Trigonal Pb2Mn2Te5 from first principles

Pb2Mn2Te5 was derived from Ge2V2Te5 (P-3m1; itself made from Ge2Sb2Te5 by substitution) by replacing Ge by Pb, then replacing V by Mn.

How was it computed?
Structure relaxed by rVV10 in a DFT program.

Computing times, on virtual CPUs of a shared Intel Xeon (Granite Rapids) server
Method | k-points | One run
rVV10 | 9×9×2 | 3.1 min on 2 CPUs
r2SCAN+rVV10 | 9×9×2 | 3.3 min on 2 CPUs
One run is the wall time to compute the 9-atom cell from scratch, at fixed geometry with those k-points, plus any analysis of its bands, orbitals and charges, which differs between methods.

The density of states is a broadened average over interpolated bands, and can be 20% or more from the value at the Fermi level itself. The formation energy's elemental references include antiferromagnetic fcc Mn. Bulk Pb2Mn2Te5 was computed with parallel spins. At its relaxed geometry under rVV10, the lower of two antiparallel starts ends within 15 meV per magnetic atom, so the true order is left open. The geometry comes from the rVV10 functional, which tends to make lattice constants too large, by up to about 3%.

Where are the atoms?
Trigonal, P-3m1 (No. 164), with a = 4.243 Å, c = 17.323 Å
Mn 2c (0, 0, 0.3417)
Pb 2d (2/3, 1/3, 0.1214)
Te 1a (0, 0, 0), 2d (1/3, 2/3, 0.2494), 2d (2/3, 1/3, 0.4212)

What does the calculation predict?
Method | Formation energy (eV/atom) | Spin moment per atom (μB) | Volume per atom (Å³) | Density of states at E_F (states/eV per atom)
rVV10 | −0.156 | 0.91 | 30.00 | 0.37

It has no band gap in rVV10.